Relaxed structures: UNi2In

Biaxial strain was applied to UNi2In in the (001) plane. Positive strain is tensile. The atoms and the rest of the lattice relaxed, so that the only stress is the imposed one.

UNi2In (Fm-3m), relaxed in r2SCAN (our DFT code):
{"group": "Fm-3m", "cell": {"a": 6.422}, "sites": [["In", "4b", 0, 0, 0.5], ["Ni", "8c", 0.25, 0.25, 0.25], ["U", "4a", 0, 0, 0]]}

UNi2In (Fm-3m), relaxed in LDA (our DFT code):
{"group": "Fm-3m", "cell": {"a": 6.322}, "sites": [["In", "4b", 0, 0, 0.5], ["Ni", "8c", 0.25, 0.25, 0.25], ["U", "4a", 0, 0, 0]]}

UNi2In (Fm-3m), relaxed in BEEF-vdW (VASP):
{"group": "Fm-3m", "cell": {"a": 6.52}, "sites": [["In", "4b", 0, 0, 0.5], ["Ni", "8c", 0.25, 0.25, 0.25], ["U", "4a", 0, 0, 0]]}

UNi2In (Fm-3m), relaxed in r2SCAN+rVV10 (our DFT code):
{"group": "Fm-3m", "cell": {"a": 6.395}, "sites": [["In", "4b", 0, 0, 0.5], ["Ni", "8c", 0.25, 0.25, 0.25], ["U", "4a", 0, 0, 0]]}

UNi2In (Fm-3m), relaxed in HISS (our DFT code):
{"group": "Fm-3m", "cell": {"a": 6.509}, "sites": [["In", "4b", 0, 0, 0.5], ["Ni", "8c", 0.25, 0.25, 0.25], ["U", "4a", 0, 0, 0]]}

UNi2In (Fm-3m), +1.2% biaxial strain in the (001) plane, relaxed in r2SCAN (our DFT code):
{"group": "I4/mmm", "cell": {"a": 4.596, "c": 6.358}, "sites": [["In", "2b", 0, 0, 0.5], ["Ni", "4d", 0, 0.5, 0.25], ["U", "2a", 0, 0, 0]]}

UNi2In (Fm-3m), +1.2% biaxial strain in the (001) plane, relaxed in PBEsol (our DFT code):
{"group": "I4/mmm", "cell": {"a": 4.565, "c": 6.314}, "sites": [["In", "2b", 0, 0, 0.5], ["Ni", "4d", 0, 0.5, 0.25], ["U", "2a", 0, 0, 0]]}

UNi2In (Fm-3m), +1.2% biaxial strain in the (001) plane, relaxed in LDA (our DFT code):
{"group": "I4/mmm", "cell": {"a": 4.524, "c": 6.256}, "sites": [["In", "2b", 0, 0, 0.5], ["Ni", "4d", 0, 0.5, 0.25], ["U", "2a", 0, 0, 0]]}

UNi2In (Fm-3m), +1.2% biaxial strain in the (001) plane, relaxed in r2SCAN+rVV10 (our DFT code):
{"group": "I4/mmm", "cell": {"a": 4.576, "c": 6.33}, "sites": [["In", "2b", 0, 0, 0.5], ["Ni", "4d", 0, 0.5, 0.25], ["U", "2a", 0, 0, 0]]}

UNi2In (Fm-3m), +1.2% biaxial strain in the (001) plane, relaxed in HISS (our DFT code):
{"group": "I4/mmm", "cell": {"a": 4.657, "c": 6.439}, "sites": [["In", "2b", 0, 0, 0.5], ["Ni", "4d", 0, 0.5, 0.25], ["U", "2a", 0, 0, 0]]}

UNi2In (Fm-3m), +2.4% biaxial strain in the (001) plane, relaxed in r2SCAN (our DFT code):
{"group": "I4/mmm", "cell": {"a": 4.65, "c": 6.3}, "sites": [["In", "2b", 0, 0, 0.5], ["Ni", "4d", 0, 0.5, 0.25], ["U", "2a", 0, 0, 0]]}

UNi2In (Fm-3m), +2.4% biaxial strain in the (001) plane, relaxed in PBEsol (our DFT code):
{"group": "I4/mmm", "cell": {"a": 4.62, "c": 6.255}, "sites": [["In", "2b", 0, 0, 0.5], ["Ni", "4d", 0, 0.5, 0.25], ["U", "2a", 0, 0, 0]]}

UNi2In (Fm-3m), +2.4% biaxial strain in the (001) plane, relaxed in LDA (our DFT code):
{"group": "I4/mmm", "cell": {"a": 4.577, "c": 6.196}, "sites": [["In", "2b", 0, 0, 0.5], ["Ni", "4d", 0, 0.5, 0.25], ["U", "2a", 0, 0, 0]]}

UNi2In (Fm-3m), +2.4% biaxial strain in the (001) plane, relaxed in r2SCAN+rVV10 (our DFT code):
{"group": "I4/mmm", "cell": {"a": 4.63, "c": 6.273}, "sites": [["In", "2b", 0, 0, 0.5], ["Ni", "4d", 0, 0.5, 0.25], ["U", "2a", 0, 0, 0]]}

UNi2In (Fm-3m), +2.4% biaxial strain in the (001) plane, relaxed in HISS (our DFT code):
{"group": "I4/mmm", "cell": {"a": 4.713, "c": 6.379}, "sites": [["In", "2b", 0, 0, 0.5], ["Ni", "4d", 0, 0.5, 0.25], ["U", "2a", 0, 0, 0]]}

UNi2In (Fm-3m), +2.4% biaxial strain in the (001) plane, relaxed in HSE06 (our DFT code) (doubtful: the cells may be in different spin or electronic states, so their differences needn't come from the stated change):
{"group": "I4/mmm", "cell": {"a": 4.634, "c": 6.431}, "sites": [["In", "2b", 0, 0, 0.5], ["Ni", "4d", 0, 0.5, 0.25], ["U", "2a", 0, 0, 0]]}

UNi2In (Fm-3m), +3.6% biaxial strain in the (001) plane, relaxed in r2SCAN (our DFT code):
{"group": "I4/mmm", "cell": {"a": 4.705, "c": 6.249}, "sites": [["In", "2b", 0, 0, 0.5], ["Ni", "4d", 0, 0.5, 0.25], ["U", "2a", 0, 0, 0]]}

UNi2In (Fm-3m), +3.6% biaxial strain in the (001) plane, relaxed in PBEsol (our DFT code):
{"group": "I4/mmm", "cell": {"a": 4.674, "c": 6.202}, "sites": [["In", "2b", 0, 0, 0.5], ["Ni", "4d", 0, 0.5, 0.25], ["U", "2a", 0, 0, 0]]}

UNi2In (Fm-3m), +3.6% biaxial strain in the (001) plane, relaxed in LDA (our DFT code):
{"group": "I4/mmm", "cell": {"a": 4.631, "c": 6.142}, "sites": [["In", "2b", 0, 0, 0.5], ["Ni", "4d", 0, 0.5, 0.25], ["U", "2a", 0, 0, 0]]}

UNi2In (Fm-3m), +3.6% biaxial strain in the (001) plane, relaxed in BEEF-vdW (VASP):
{"group": "I4/mmm", "cell": {"a": 4.776, "c": 6.353}, "sites": [["In", "2b", 0, 0, 0.5], ["Ni", "4d", 0, 0.5, 0.25], ["U", "2a", 0, 0, 0]]}

UNi2In (Fm-3m), +3.6% biaxial strain in the (001) plane, relaxed in r2SCAN+rVV10 (our DFT code):
{"group": "I4/mmm", "cell": {"a": 4.685, "c": 6.221}, "sites": [["In", "2b", 0, 0, 0.5], ["Ni", "4d", 0, 0.5, 0.25], ["U", "2a", 0, 0, 0]]}

UNi2In (Fm-3m), +3.6% biaxial strain in the (001) plane, relaxed in HISS (our DFT code):
{"group": "I4/mmm", "cell": {"a": 4.768, "c": 6.324}, "sites": [["In", "2b", 0, 0, 0.5], ["Ni", "4d", 0, 0.5, 0.25], ["U", "2a", 0, 0, 0]]}

UNi2In (Fm-3m), +3.6% biaxial strain in the (001) plane, relaxed in HSE06 (our DFT code) (doubtful: the cells may be in different spin or electronic states, so their differences needn't come from the stated change):
{"group": "I4/mmm", "cell": {"a": 4.688, "c": 6.369}, "sites": [["In", "2b", 0, 0, 0.5], ["Ni", "4d", 0, 0.5, 0.25], ["U", "2a", 0, 0, 0]]}

UNi2In (Fm-3m), +3.6% biaxial strain in the (001) plane, other dimensions held, relaxed in r2SCAN (our DFT code):
{"group": "I4/mmm", "cell": {"a": 4.705, "c": 6.422}, "sites": [["In", "2b", 0, 0, 0.5], ["Ni", "4d", 0, 0.5, 0.25], ["U", "2a", 0, 0, 0]]}

UNi2In (Fm-3m), +3.6% biaxial strain in the (001) plane, other dimensions held, relaxed in PBEsol (our DFT code):
{"group": "I4/mmm", "cell": {"a": 4.674, "c": 6.38}, "sites": [["In", "2b", 0, 0, 0.5], ["Ni", "4d", 0, 0.5, 0.25], ["U", "2a", 0, 0, 0]]}

UNi2In (Fm-3m), +3.6% biaxial strain in the (001) plane, other dimensions held, relaxed in LDA (our DFT code):
{"group": "I4/mmm", "cell": {"a": 4.631, "c": 6.322}, "sites": [["In", "2b", 0, 0, 0.5], ["Ni", "4d", 0, 0.5, 0.25], ["U", "2a", 0, 0, 0]]}

UNi2In (Fm-3m), +3.6% biaxial strain in the (001) plane, other dimensions held, relaxed in r2SCAN+rVV10 (our DFT code):
{"group": "I4/mmm", "cell": {"a": 4.685, "c": 6.395}, "sites": [["In", "2b", 0, 0, 0.5], ["Ni", "4d", 0, 0.5, 0.25], ["U", "2a", 0, 0, 0]]}

UNi2In (Fm-3m), +3.6% biaxial strain in the (001) plane, other dimensions held, relaxed in HISS (our DFT code):
{"group": "I4/mmm", "cell": {"a": 4.768, "c": 6.508}, "sites": [["In", "2b", 0, 0, 0.5], ["Ni", "4d", 0, 0.5, 0.25], ["U", "2a", 0, 0, 0]]}

UNi2In (Fm-3m), +3.6% biaxial strain in the (001) plane, other dimensions held, relaxed in HSE06 (our DFT code) (doubtful: the cells may be in different spin or electronic states, so their differences needn't come from the stated change):
{"group": "I4/mmm", "cell": {"a": 4.688, "c": 6.4}, "sites": [["In", "2b", 0, 0, 0.5], ["Ni", "4d", 0, 0.5, 0.25], ["U", "2a", 0, 0, 0]]}
